LaCr2BO6 (R32)

LaCr2BO6 was derived from LaNi2BO6 (R32; itself made from LaCrO3 by substitution) by replacing Ni by Cr.

How was it computed?
Structure relaxed by PBE in the program GPAW. Also run on that structure: PBE+U (VASP; U = 3 eV on Cr d, U = 4 eV on Co d, U = 6.2 eV on Ni d). Relaxed separately: the machine-learned potential MACE-MPA-0.

Computing times, on virtual CPUs of a shared server
Method | k-points | One run
PBE (GPAW) | 8×8×8 | 3.1 min on 8 CPUs
PBE+U (VASP) | 8×8×8 | not given
MACE-MPA-0 | n/a | under 1 s on 1 CPU
One run is the wall time to compute the 10-atom cell from scratch, at fixed geometry with those k-points, plus any analysis of its bands, orbitals and charges, which differs between methods.

In PBE, the valence edge lies off the points of symmetry and was only roughly located, which at times puts the hole mass 10% or more off. Bulk LaCr2BO6 was computed with parallel spins. At its relaxed geometry under PBE, one antiparallel start ends about 145 meV per magnetic atom lower, so the moment, gap and stability given are not the ground state's.

Where are the atoms?
The crystal is trigonal (R32). Its primitive cell in fractional coordinates:
a, b, c = 5.665, 5.665, 5.665 Å; α, β, γ = 53.06°, 53.06°, 53.06°
B 0.5 0.5 0.5
O 0.7855 0.5 0.2145
O 0.5 0.2145 0.7855
O 0.2145 0.7855 0.5
O 0.5603 0 0.4397
O 0.4397 0.5603 0
O 0 0.4397 0.5603
Cr 0.251 0.251 0.251
Cr 0.749 0.749 0.749
La 0 0 0

What does the calculation predict?
Property | Method and value
Band gap (eV) | PBE gives 0.33, PBE+U gives 1.43
Formation energy (eV/atom) | PBE gives −2.093
Spin moment per atom (μB) | PBE gives 0.60, PBE+U gives 0.60
Volume per atom (Å³) | PBE gives 10.77, MACE-MPA-0 gives 11.10
Bulk modulus (GPa) | MACE-MPA-0 gives 150
Harmonic-mean hole mass (m_e) | PBE gives 2.71, PBE+U gives 1.95

In PBE the valence edge is mainly Cr d and O p; the conduction edge is mainly Cr d.

What is known of its stability?
At 0 K, MACE-MPA-0 finds a vibration that is very soft or unstable.